Relaxed structures from a DFT study of Sn on Y's site in Y2O3 (Ia-3)

They can include metastable forms and reference structures, such as a clean host or a free molecule. Learned potentials proposed many of the starting structures, and made any amorphous part.

A periodic cell (O48SnY31, charge +1), relaxed in r2SCAN:
80
Lattice="0 0 -10.6087 0 10.6087 0 10.6087 0 0" pbc="T T T"
Y 7.961 2.284 -10.596
Y 2.651 2.994 -10.582
O 9.212 9.295 -9.709
O 3.832 1.385 -9.569
O 6.815 3.92 -9.573
O 1.491 6.717 -9.572
O 9.702 1.395 -9.298
O 1.041 3.833 -9.226
O 6.349 6.813 -9.243
O 4.218 9.117 -9.237
O 1.312 9.704 -9.216
O 6.717 1.039 -9.119
O 3.923 4.261 -9.114
O 9.234 6.39 -9.12
Y 5.317 2.658 -8.302
Y 0.015 7.963 -8.327
Y 2.994 0.029 -7.959
Y 2.309 5.319 -7.952
Y 7.613 5.317 -7.96
Y 8.325 10.591 -7.965
Y 0.028 2.65 -7.617
Y 5.29 7.956 -7.617
O 1.384 1.041 -6.778
O 9.24 4.257 -6.816
O 3.919 6.355 -6.792
O 6.687 9.569 -6.819
O 4.26 1.497 -6.686
O 6.354 3.817 -6.691
O 1.038 6.816 -6.691
O 9.567 9.114 -6.719
O 9.116 1.374 -6.393
O 1.495 3.925 -6.351
O 6.789 6.687 -6.357
O 3.795 9.241 -6.353
Y 5.303 -0.001 -5.307
Y 10.607 0 -5.308
Y 2.657 2.31 -5.294
Y 7.957 2.994 -5.319
Y 5.303 5.304 -5.307
Y 10.607 5.305 -5.308
Y 2.65 7.616 -5.293
Y 7.948 8.297 -5.321
O 6.81 1.368 -4.262
O 3.817 3.92 -4.257
O 9.111 6.683 -4.263
O 1.489 9.236 -4.221
O 1.039 1.492 -3.894
O 9.57 3.793 -3.922
O 4.253 6.791 -3.924
O 6.347 9.111 -3.928
O 3.92 1.039 -3.795
O 6.686 4.254 -3.822
O 1.367 6.349 -3.799
O 9.222 9.566 -3.834
Y 5.317 2.652 -2.995
Y 10.58 7.956 -2.998
Y 2.994 5.292 -2.653
Y 8.296 5.289 -2.661
Y 7.611 10.581 -2.655
Y 2.283 0.016 -2.647
Y 10.591 2.644 -2.285
Y 5.289 7.95 -2.313
O 1.373 4.218 -1.495
O 6.682 6.347 -1.5
O 3.89 9.569 -1.495
O 9.294 0.901 -1.396
O 6.388 1.491 -1.376
O 4.256 3.795 -1.37
O 9.564 6.776 -1.388
O 0.902 9.214 -1.316
O 9.116 3.891 -1.042
O 3.793 6.688 -1.039
O 6.775 9.223 -1.045
O 1.395 1.313 -0.905
Sn 0 0.001 -0.001
Y 5.303 0 -0.004
Y 5.304 5.303 -0.003
Y 10.608 5.304 -0.004
Y 7.955 7.612 -0.032
Y 2.645 8.325 -0.02

A periodic cell (O48SnY31, charge -1), relaxed in r2SCAN:
80
Lattice="0 0 -10.6087 0 10.6087 0 10.6087 0 0" pbc="T T T"
Sn 0.015 0.021 -10.592
Y 5.308 0.006 -10.605
Y 0.003 5.308 -10.602
Y 5.31 5.313 -10.602
Y 7.963 7.617 -10.588
Y 2.661 8.288 -10.582
O 3.799 1.381 -9.558
O 6.784 3.935 -9.562
O 1.499 6.652 -9.565
O 9.028 9.181 -9.445
O 1.05 3.799 -9.228
O 6.351 6.79 -9.218
O 4.309 9.124 -9.221
O 6.652 1.045 -9.109
O 9.426 1.619 -9.148
O 3.934 4.268 -9.11
O 9.229 6.316 -9.111
O 1.464 9.423 -8.986
Y 5.301 2.651 -8.299
Y 10.595 7.955 -8.274
Y 2.309 5.301 -7.958
Y 7.616 5.295 -7.953
Y 8.287 0.027 -7.946
Y 3.005 10.599 -7.949
Y 10.599 2.66 -7.604
Y 5.325 7.966 -7.604
O 1.381 1.051 -6.809
O 9.231 4.272 -6.775
O 3.937 6.35 -6.8
O 6.686 9.575 -6.776
O 4.268 1.5 -6.674
O 6.349 3.81 -6.672
O 1.046 6.784 -6.674
O 9.57 9.119 -6.648
O 9.123 1.388 -6.301
O 1.499 3.934 -6.341
O 6.809 6.683 -6.339
O 3.834 9.232 -6.337
Y 0.006 0.003 -5.301
Y 5.312 0.007 -5.299
Y 2.65 2.31 -5.307
Y 7.966 3.005 -5.284
Y 0.007 5.309 -5.297
Y 5.31 5.31 -5.299
Y 2.655 7.616 -5.315
Y 7.968 8.311 -5.291
O 6.79 1.391 -4.257
O 3.81 3.937 -4.26
O 9.122 6.686 -4.258
O 1.498 9.229 -4.293
O 1.044 1.5 -3.957
O 9.573 3.833 -3.922
O 4.269 6.81 -3.926
O 6.351 9.123 -3.922
O 3.935 1.047 -3.824
O 6.683 4.27 -3.8
O 1.39 6.352 -3.819
O 9.238 9.568 -3.791
Y 5.295 2.656 -2.993
Y 0.02 7.963 -2.992
Y 2.334 10.596 -2.655
Y 7.617 0.02 -2.646
Y 3.004 5.325 -2.643
Y 8.31 5.318 -2.641
Y 0.027 2.663 -2.321
Y 5.318 7.969 -2.298
O 9.182 1.162 -1.578
O 1.387 4.309 -1.485
O 6.686 6.351 -1.486
O 3.961 9.571 -1.49
O 6.317 1.499 -1.38
O 4.271 3.834 -1.377
O 9.567 6.818 -1.371
O 1.164 9.028 -1.429
O 1.619 1.462 -1.184
O 9.118 3.96 -1.039
O 3.832 6.687 -1.035
O 6.818 9.238 -1.041
Y 7.954 2.335 -0.012
Y 2.659 3.005 -0.01

A periodic cell (O48SnY31, charge -3), relaxed in r2SCAN:
80
Lattice="0 0 -10.6087 0 10.6087 0 10.6087 0 0" pbc="T T T"
Y 5.278 0.013 -10.605
Y 0.005 5.278 -10.595
Y 5.318 5.333 -10.6
Y 2.657 8.286 -10.54
O 6.765 3.941 -9.577
O 1.507 6.611 -9.57
O 3.781 1.391 -9.539
O 8.92 9.119 -9.316
O 1.072 3.782 -9.219
O 6.338 6.788 -9.22
O 4.326 9.133 -9.21
O 6.608 1.037 -9.104
O 9.264 1.776 -9.06
O 3.945 4.281 -9.103
O 9.229 6.298 -9.139
O 1.54 9.276 -8.85
Y 5.294 2.65 -8.301
Y 10.586 7.945 -8.253
Y 8.286 0.071 -7.954
Y 2.311 5.293 -7.96
Y 7.617 5.3 -7.984
Y 2.986 10.583 -7.946
Y 10.582 2.667 -7.622
Y 5.335 7.971 -7.614
O 1.39 1.073 -6.829
O 9.228 4.296 -6.764
O 3.935 6.351 -6.799
O 6.689 9.584 -6.774
O 4.28 1.506 -6.668
O 6.35 3.811 -6.676
O 1.037 6.768 -6.669
O 9.577 9.119 -6.653
O 6.806 6.676 -6.352
O 9.133 1.399 -6.281
O 1.508 3.945 -6.328
O 3.843 9.228 -6.316
Y 0.014 0.006 -5.331
Y 5.332 0.012 -5.293
Y 2.651 2.31 -5.318
Y 7.971 2.997 -5.276
Y 0.011 5.319 -5.277
Y 5.308 5.308 -5.303
Y 2.628 7.617 -5.308
Y 7.968 8.321 -5.317
O 6.788 1.39 -4.272
O 3.811 3.935 -4.261
O 9.101 6.696 -4.26
O 1.47 9.228 -4.31
O 1.04 1.508 -4.001
O 9.584 3.838 -3.922
O 4.259 6.806 -3.933
O 6.349 9.1 -3.916
O 9.207 9.609 -3.923
O 3.941 1.036 -3.844
O 6.677 4.259 -3.804
O 1.39 6.34 -3.82
Y 5.301 2.627 -2.995
Y 10.519 8.033 -2.941
Y 2.358 10.588 -2.667
Y 2.997 5.334 -2.639
Y 8.322 5.294 -2.643
Y 7.669 10.52 -2.578
Y 0.07 2.658 -2.325
Y 5.294 7.968 -2.289
O 9.115 1.299 -1.7
O 1.4 4.329 -1.476
O 6.696 6.351 -1.51
O 1.289 8.925 -1.486
O 3.956 9.576 -1.494
O 6.296 1.469 -1.382
O 4.294 3.844 -1.383
O 9.61 6.688 -1.402
O 1.767 1.546 -1.34
O 9.117 3.959 -1.033
O 3.835 6.688 -1.027
O 6.687 9.207 -1
Sn 10.194 10.192 -0.417
Y 8.033 7.67 -0.09
Y 7.945 2.357 -0.025
Y 2.664 2.988 -0.028

A periodic cell (O48SnY31, charge -2, atomic moments summing to 0.6 μB), relaxed in r2SCAN:
80
Lattice="0 0 -10.6087 0 10.6087 0 10.6087 0 0" pbc="T T T"
Y 5.292 0.009 -10.604
Y 0.007 5.292 -10.602
Y 5.311 5.317 -10.605
Y 2.674 8.277 -10.554
O 3.783 1.381 -9.551
O 6.772 3.938 -9.57
O 1.503 6.625 -9.568
O 8.94 9.136 -9.328
O 1.059 3.784 -9.23
O 6.35 6.796 -9.23
O 4.316 9.126 -9.213
O 6.623 1.043 -9.106
O 9.343 1.665 -9.133
O 3.932 4.269 -9.112
O 9.227 6.303 -9.128
O 1.473 9.346 -8.949
Y 5.291 2.647 -8.304
Y 10.586 7.944 -8.26
Y 2.306 5.292 -7.964
Y 7.611 5.298 -7.972
Y 2.974 10.581 -7.962
Y 8.275 0.057 -7.936
Y 10.581 2.649 -7.634
Y 5.325 7.966 -7.608
O 1.38 1.059 -6.827
O 9.225 4.282 -6.781
O 3.933 6.343 -6.802
O 6.679 9.576 -6.772
O 4.267 1.497 -6.679
O 6.343 3.808 -6.676
O 1.04 6.773 -6.673
O 9.573 9.116 -6.641
O 9.125 1.398 -6.293
O 1.496 3.933 -6.342
O 6.807 6.679 -6.347
O 3.828 9.226 -6.329
Y 0.008 0.007 -5.319
Y 5.316 0.006 -5.299
Y 2.647 2.307 -5.32
Y 7.966 3.003 -5.284
Y 0.005 5.312 -5.293
Y 5.309 5.31 -5.301
Y 2.638 7.612 -5.312
Y 7.964 8.317 -5.302
O 6.795 1.381 -4.261
O 3.808 3.935 -4.268
O 9.11 6.694 -4.262
O 1.481 9.228 -4.308
O 1.043 1.505 -3.987
O 9.576 3.839 -3.93
O 4.263 6.809 -3.932
O 6.348 9.11 -3.917
O 9.223 9.592 -3.863
O 3.937 1.042 -3.838
O 6.679 4.265 -3.803
O 1.38 6.35 -3.814
Y 5.298 2.64 -3
Y 10.579 7.998 -2.964
Y 2.351 10.587 -2.667
Y 3.003 5.327 -2.644
Y 8.318 5.309 -2.646
Y 7.647 10.58 -2.612
Y 0.057 2.674 -2.334
Y 5.309 7.965 -2.293
O 9.136 1.283 -1.67
O 1.397 4.317 -1.485
O 6.694 6.348 -1.501
O 1.281 8.944 -1.474
O 3.97 9.575 -1.494
O 6.302 1.483 -1.383
O 4.281 3.83 -1.385
O 9.592 6.748 -1.386
O 1.665 1.477 -1.266
O 9.117 3.97 -1.036
O 3.838 6.681 -1.033
O 6.748 9.224 -1.018
Sn 10.334 10.332 -0.277
Y 7.943 2.35 -0.024
Y 2.649 2.977 -0.029
Y 7.998 7.647 -0.031

A periodic cell (O48SnY31, atomic moments summing to 0.8 μB), relaxed in r2SCAN:
80
Lattice="0 0 -10.6087 0 10.6087 0 10.6087 0 0" pbc="T T T"
Y 2.652 2.997 -10.602
O 3.816 1.381 -9.565
O 6.797 3.925 -9.57
O 1.492 6.686 -9.569
O 9.114 9.235 -9.575
O 9.571 1.494 -9.238
O 1.044 3.817 -9.23
O 6.347 6.797 -9.236
O 4.256 9.118 -9.232
O 6.685 1.042 -9.118
O 3.927 4.262 -9.115
O 9.229 6.351 -9.12
O 1.372 9.572 -9.117
Y 5.307 2.652 -8.304
Y 10.607 7.957 -8.306
Y 2.996 0.009 -7.958
Y 8.303 0 -7.96
Y 2.306 5.308 -7.959
Y 7.613 5.304 -7.96
Y 0.007 2.653 -7.613
Y 5.303 7.958 -7.616
O 1.38 1.046 -6.794
O 9.232 4.26 -6.8
O 3.925 6.35 -6.799
O 6.682 9.567 -6.801
O 4.26 1.496 -6.683
O 6.349 3.812 -6.685
O 1.04 6.798 -6.686
O 9.565 9.116 -6.689
O 9.117 1.378 -6.354
O 6.796 6.683 -6.352
O 3.81 9.233 -6.351
O 1.495 3.928 -6.349
Y -0.001 0 -5.307
Y 5.303 0 -5.307
Y 2.651 2.307 -5.303
Y 7.957 2.994 -5.307
Y 5.303 5.304 -5.307
Y 10.608 5.304 -5.307
Y 2.65 7.614 -5.307
Y 7.955 8.301 -5.311
O 6.796 1.375 -4.263
O 3.811 3.926 -4.262
O 9.111 6.68 -4.265
O 1.49 9.23 -4.26
O 1.041 1.493 -3.925
O 9.566 3.81 -3.928
O 4.257 6.796 -3.928
O 6.346 9.112 -3.931
O 3.925 1.041 -3.813
O 6.682 4.258 -3.815
O 1.374 6.348 -3.814
O 9.226 9.563 -3.82
Y 5.303 2.651 -2.997
Y 10.599 7.956 -3.001
Y 2.303 0 -2.654
Y 2.993 5.304 -2.654
Y 8.3 5.3 -2.655
Y 7.61 10.6 -2.656
Y -0.001 2.651 -2.307
Y 5.3 7.956 -2.31
O 9.235 1.036 -1.496
O 1.377 4.257 -1.493
O 6.679 6.346 -1.499
O 3.921 9.566 -1.495
O 6.35 1.49 -1.381
O 4.259 3.811 -1.378
O 9.562 6.791 -1.384
O 1.035 9.115 -1.376
O 1.492 1.373 -1.039
O 9.115 3.922 -1.045
O 3.809 6.683 -1.044
O 6.79 9.227 -1.048
Y 5.303 0 -0.002
Sn 10.607 0 -0.003
Y 7.956 2.304 -0.003
Y 5.304 5.304 -0.002
Y 10.607 5.304 -0.002
Y 7.955 7.61 -0.011
Y 2.65 8.304 -0.002

A periodic cell (O48SnY31, charge +1), relaxed in r2SCAN:
80
Lattice="0 0 -10.6087 0 10.6087 0 10.6087 0 0" pbc="T T T"
Y 0.02 0.035 -10.6
Y 7.962 7.623 -10.606
Y 2.667 8.317 -10.605
O 6.79 3.93 -9.565
O 1.493 6.715 -9.562
O 9.162 9.242 -9.566
O 3.678 1.316 -9.465
O 9.56 1.502 -9.231
O 1.034 3.827 -9.236
O 6.32 6.825 -9.235
O 4.221 9.224 -9.154
O 6.67 1.05 -9.12
O 3.921 4.248 -9.119
O 9.226 6.364 -9.104
O 1.484 9.653 -9.023
Y 5.302 2.658 -8.306
Y 0.012 7.96 -8.29
Sn 3.012 0 -7.96
Y 8.304 -0.001 -7.959
Y 2.304 5.306 -7.96
Y 7.61 5.305 -7.958
Y 0.013 2.648 -7.627
Y 5.301 7.95 -7.613
O 1.485 0.956 -6.894
O 4.222 1.384 -6.764
O 9.226 4.245 -6.814
O 3.921 6.36 -6.797
O 6.67 9.557 -6.799
O 6.322 3.781 -6.683
O 1.035 6.784 -6.682
O 9.562 9.108 -6.687
O 3.676 9.293 -6.454
O 9.162 1.368 -6.352
O 1.493 3.897 -6.358
O 6.79 6.678 -6.353
Y 2.666 2.293 -5.315
Y 7.964 2.987 -5.31
Y 5.303 5.306 -5.301
Y 10.603 5.292 -5.306
Y 2.628 7.606 -5.308
Y 7.961 8.29 -5.305
Y 0.018 10.576 -5.316
Y 5.31 10.59 -5.303
O 6.786 1.361 -4.287
O 3.808 3.915 -4.274
O 9.121 6.681 -4.26
O 1.498 9.222 -4.243
O 1.052 1.493 -3.971
O 9.562 3.804 -3.933
O 4.255 6.81 -3.934
O 6.341 9.111 -3.931
O 3.931 1.036 -3.833
O 6.683 4.255 -3.819
O 1.378 6.34 -3.818
O 9.24 9.569 -3.82
Y 5.305 2.655 -3.003
Y 0.003 7.951 -2.985
Y 2.313 0 -2.655
Y 7.617 0.001 -2.655
Y 3 5.306 -2.653
Y 8.297 5.303 -2.654
Y 0 2.656 -2.323
Y 5.304 7.954 -2.305
O 9.24 1.038 -1.487
O 1.378 4.266 -1.493
O 6.683 6.354 -1.491
O 3.931 9.575 -1.478
O 6.339 1.497 -1.379
O 4.254 3.798 -1.375
O 9.559 6.805 -1.375
O 1.051 9.117 -1.338
O 1.5 1.388 -1.066
O 9.122 3.928 -1.047
O 3.809 6.695 -1.033
O 6.787 9.247 -1.024
Y 5.309 0.018 -0.006
Y 7.959 2.318 -0.005
Y 2.628 3.003 0.001
Y 5.303 5.302 -0.009
Y 10.604 5.319 -0.004

A periodic cell (O48SnY31, charge -1), relaxed in r2SCAN:
80
Lattice="0 0 -10.6087 0 10.6087 0 10.6087 0 0" pbc="T T T"
O 3.911 1.453 -9.712
O 6.795 3.92 -9.58
O 1.49 6.657 -9.583
O 9.082 9.222 -9.576
O 4.333 8.99 -9.329
O 9.568 1.489 -9.246
O 1.036 3.806 -9.242
O 6.367 6.771 -9.233
O 1.3 9.486 -9.206
O 6.697 1.034 -9.125
O 3.921 4.274 -9.128
O 9.228 6.331 -9.135
Y 5.297 2.635 -8.321
Y 10.594 7.941 -8.315
Y 2.304 5.302 -7.967
Y 7.604 5.3 -7.964
Sn 2.942 10.606 -7.967
Y 8.303 10.606 -7.967
Y 10.595 2.664 -7.619
Y 5.298 7.967 -7.606
O 9.232 4.272 -6.797
O 3.921 6.325 -6.807
O 6.7 9.571 -6.81
O 1.303 1.118 -6.735
O 6.367 3.831 -6.699
O 1.037 6.796 -6.693
O 9.569 9.116 -6.69
O 4.338 1.613 -6.603
O 9.085 1.384 -6.358
O 1.491 3.946 -6.351
O 6.798 6.684 -6.351
O 3.932 9.134 -6.196
Y 5.305 0.016 -5.324
Y 10.596 0.013 -5.304
Y 2.649 2.313 -5.311
Y 7.946 3.001 -5.314
Y -0.001 5.307 -5.313
Y 5.299 5.293 -5.321
Y 2.659 7.601 -5.306
Y 7.951 8.307 -5.314
O 3.807 3.93 -4.261
O 9.108 6.68 -4.273
O 1.479 9.228 -4.28
O 6.813 1.389 -4.25
O 1.035 1.489 -3.907
O 9.563 3.811 -3.934
O 4.263 6.775 -3.928
O 6.361 9.116 -3.931
O 3.924 1.048 -3.802
O 6.678 4.262 -3.819
O 1.369 6.344 -3.81
O 9.225 9.564 -3.817
Y 5.302 2.645 -2.999
Y 10.603 7.959 -3.014
Y 2.996 5.299 -2.662
Y 8.297 5.302 -2.664
Y 2.303 10.606 -2.662
Y 7.605 10.606 -2.661
Y 10.603 2.645 -2.311
Y 5.304 7.955 -2.324
O 9.222 1.045 -1.509
O 1.368 4.258 -1.511
O 6.678 6.339 -1.506
O 3.922 9.555 -1.523
O 6.359 1.487 -1.391
O 4.262 3.823 -1.395
O 9.561 6.792 -1.392
O 1.034 9.116 -1.419
O 9.105 3.925 -1.055
O 3.806 6.671 -1.065
O 6.808 9.215 -1.07
O 1.479 1.374 -1.045
Y 7.949 2.3 -0.009
Y 2.657 2.999 -0.018
Y 5.297 5.309 -0.004
Y 10.606 5.297 -0.011
Y 7.945 7.601 -0.01
Y 2.649 8.289 -0.014
Y 5.301 10.587 0
Y 10.595 10.593 -0.023

A periodic cell (O48SnY31, atomic moments summing to 0.9 μB), relaxed in r2SCAN:
80
Lattice="0 0 -10.6087 0 10.6087 0 10.6087 0 0" pbc="T T T"
O 3.802 1.376 -9.589
O 6.796 3.924 -9.577
O 1.491 6.684 -9.573
O 9.125 9.229 -9.574
O 9.564 1.494 -9.242
O 1.038 3.814 -9.242
O 6.348 6.795 -9.237
O 4.272 9.095 -9.249
O 6.683 1.041 -9.127
O 3.923 4.258 -9.128
O 9.231 6.348 -9.122
O 1.389 9.573 -9.117
Y 5.303 2.647 -8.316
Y -0.001 7.95 -8.304
Y 2.307 5.301 -7.966
Y 7.609 5.301 -7.966
Sn 2.982 10.607 -7.968
Y 8.303 10.606 -7.966
Y 0 2.653 -7.629
Y 5.303 7.956 -7.616
O 1.389 1.03 -6.817
O 9.231 4.255 -6.811
O 3.923 6.344 -6.805
O 6.684 9.562 -6.807
O 4.273 1.508 -6.683
O 6.348 3.808 -6.696
O 1.038 6.788 -6.691
O 9.564 9.11 -6.691
O 9.125 1.373 -6.359
O 1.491 3.919 -6.359
O 6.795 6.678 -6.356
O 3.806 9.225 -6.34
Y 5.305 -0.001 -5.319
Y 2.655 2.305 -5.312
Y 7.955 2.991 -5.317
Y 5.301 5.299 -5.316
Y 10.605 5.297 -5.313
Y 2.644 7.604 -5.312
Y 7.954 8.296 -5.313
Y 0.001 10.594 -5.311
O 6.8 1.375 -4.269
O 3.809 3.923 -4.269
O 9.114 6.678 -4.269
O 1.488 9.223 -4.264
O 1.041 1.488 -3.943
O 9.56 3.807 -3.938
O 4.257 6.792 -3.936
O 6.349 9.113 -3.936
O 3.926 1.041 -3.821
O 6.681 4.256 -3.823
O 1.373 6.343 -3.819
O 9.231 9.562 -3.822
Y 5.304 2.647 -3.005
Y 10.606 7.952 -3.002
Y 2.995 5.301 -2.662
Y 8.298 5.301 -2.662
Y 2.308 10.606 -2.662
Y 7.61 10.606 -2.662
Y 10.606 2.65 -2.322
Y 5.303 7.955 -2.319
O 9.231 1.041 -1.503
O 1.373 4.26 -1.504
O 6.68 6.346 -1.502
O 3.926 9.561 -1.503
O 6.348 1.489 -1.387
O 4.257 3.81 -1.388
O 9.561 6.796 -1.386
O 1.041 9.115 -1.382
O 1.488 1.379 -1.06
O 9.114 3.924 -1.055
O 3.808 6.679 -1.055
O 6.799 9.227 -1.054
Y 0.001 0.009 -0.012
Y 7.954 2.306 -0.011
Y 2.643 2.998 -0.012
Y 5.302 5.304 -0.008
Y 10.605 5.305 -0.01
Y 7.955 7.612 -0.007
Y 2.655 8.297 -0.012
Y 5.305 10.603 -0.005

A periodic cell (O48SnY31, charge -2, atomic moments summing to 0.6 μB), relaxed in r2SCAN:
80
Lattice="0 0 -10.6087 0 10.6087 0 10.6087 0 0" pbc="T T T"
Y 2.602 2.959 -10.605
Y 2.672 8.256 -10.606
Sn 0.277 0.227 -10.403
O 3.86 1.385 -9.621
O 6.761 3.925 -9.607
O 1.484 6.642 -9.606
O 8.933 9.127 -9.371
O 6.322 6.778 -9.252
O 4.297 9.125 -9.257
O 1.014 3.862 -9.244
O 6.625 1.021 -9.148
O 9.294 1.702 -9.132
O 3.907 4.258 -9.131
O 9.202 6.292 -9.149
O 1.452 9.338 -8.994
Y 5.3 2.64 -8.348
Y 10.544 7.936 -8.306
Y 2.948 0.032 -8.032
Y 8.258 0.032 -7.976
Y 2.284 5.308 -7.992
Y 7.599 5.275 -7.993
Y 0.015 2.615 -7.67
Y 5.303 7.967 -7.639
O 1.377 1.015 -6.776
O 9.223 4.269 -6.811
O 3.923 6.347 -6.83
O 6.665 9.568 -6.804
O 4.247 1.5 -6.728
O 6.339 3.798 -6.705
O 1.027 6.778 -6.705
O 9.56 9.106 -6.653
O 1.496 3.924 -6.372
O 6.797 6.674 -6.37
O 3.804 9.232 -6.379
O 9.122 1.379 -6.313
Y 5.287 -0.001 -5.345
Y 2.635 2.297 -5.339
Y 7.966 2.999 -5.32
Y 5.296 5.3 -5.337
Y 10.602 5.306 -5.336
Y 2.635 7.611 -5.349
Y 7.956 8.303 -5.319
Y 10.594 10.601 -5.316
O 6.768 1.386 -4.309
O 3.796 3.93 -4.294
O 9.113 6.689 -4.284
O 1.481 9.212 -4.32
O 1.03 1.494 -3.998
O 9.565 3.844 -3.962
O 4.259 6.799 -3.965
O 6.33 9.112 -3.965
O 3.924 1.038 -3.873
O 6.67 4.269 -3.833
O 1.377 6.342 -3.842
O 9.22 9.55 -3.808
Y 5.276 2.645 -3.028
Y 0.019 7.977 -2.987
Y 7.617 0.028 -2.677
Y 2.989 5.306 -2.668
Y 8.299 5.32 -2.672
Y 2.335 10.571 -2.707
Y 0.013 2.666 -2.376
Y 5.312 7.955 -2.339
O 9.11 1.274 -1.718
O 1.373 4.309 -1.506
O 6.667 6.336 -1.523
O 3.965 9.55 -1.536
O 6.276 1.48 -1.428
O 4.251 3.815 -1.406
O 9.551 6.827 -1.4
O 1.216 9.028 -1.442
O 1.664 1.477 -1.312
O 9.098 3.985 -1.068
O 3.824 6.669 -1.072
O 6.811 9.224 -1.089
Y 7.935 2.322 -0.084
Y 5.288 5.289 -0.028
Y 10.595 5.312 -0.03
Y 7.952 7.631 -0.002
Y 5.309 10.6 -0.041

A periodic cell (O48SnY31, charge -2, atomic moments summing to 0.5 μB), relaxed in r2SCAN:
80
Lattice="0 0 -10.6087 0 10.6087 0 10.6087 0 0" pbc="T T T"
Y 5.314 0.005 -10.605
Sn 0.056 0.059 -10.552
Y 2.622 2.962 -10.607
Y 0.004 5.314 -10.605
Y 5.305 5.308 -10.602
Y 7.982 7.651 -10.583
Y 2.681 8.266 -10.566
O 3.826 1.385 -9.575
O 6.77 3.942 -9.564
O 1.504 6.628 -9.568
O 8.963 9.15 -9.324
O 1.033 3.827 -9.224
O 6.343 6.793 -9.219
O 4.32 9.13 -9.218
O 6.628 1.042 -9.103
O 9.309 1.673 -9.125
O 3.922 4.264 -9.108
O 9.222 6.301 -9.118
O 1.483 9.308 -8.933
Y 5.295 2.648 -8.306
Y 10.572 7.934 -8.254
Y 2.961 0.001 -7.987
Y 2.302 5.296 -7.961
Y 7.613 5.293 -7.96
Y 8.264 0.042 -7.926
Y 0.002 2.622 -7.647
Y 5.321 7.974 -7.603
O 1.386 1.034 -6.782
O 9.233 4.272 -6.785
O 3.938 6.347 -6.8
O 6.678 9.573 -6.761
O 4.263 1.5 -6.687
O 6.347 3.808 -6.671
O 1.045 6.771 -6.667
O 9.572 9.112 -6.616
O 9.13 1.391 -6.289
O 1.499 3.923 -6.346
O 6.811 6.682 -6.335
O 3.824 9.234 -6.337
Y 0.004 0.004 -5.295
Y 5.307 0.007 -5.302
Y 2.648 2.304 -5.313
Y 7.975 3.007 -5.287
Y 0.006 5.306 -5.301
Y 5.309 5.31 -5.299
Y 2.649 7.614 -5.315
Y 7.97 8.313 -5.282
O 6.793 1.391 -4.267
O 3.808 3.939 -4.261
O 9.125 6.694 -4.254
O 1.49 9.223 -4.307
O 1.043 1.506 -3.981
O 9.573 3.848 -3.93
O 4.273 6.812 -3.927
O 6.355 9.126 -3.914
O 3.942 1.047 -3.838
O 6.682 4.274 -3.798
O 1.391 6.342 -3.816
O 9.238 9.572 -3.793
Y 5.294 2.65 -2.995
Y 0.027 7.983 -2.957
Y 2.356 10.573 -2.675
Y 7.652 0.027 -2.626
Y 3.007 5.323 -2.634
Y 8.314 5.327 -2.639
Y 0.043 2.682 -2.344
Y 5.327 7.971 -2.295
O 9.152 1.284 -1.641
O 1.39 4.32 -1.48
O 6.694 6.354 -1.485
O 1.286 8.966 -1.46
O 3.994 9.574 -1.497
O 6.302 1.491 -1.387
O 4.271 3.823 -1.375
O 9.572 6.816 -1.371
O 1.675 1.484 -1.3
O 9.112 3.992 -1.036
O 3.848 6.68 -1.035
O 6.816 9.238 -1.037
Y 7.933 2.355 -0.035
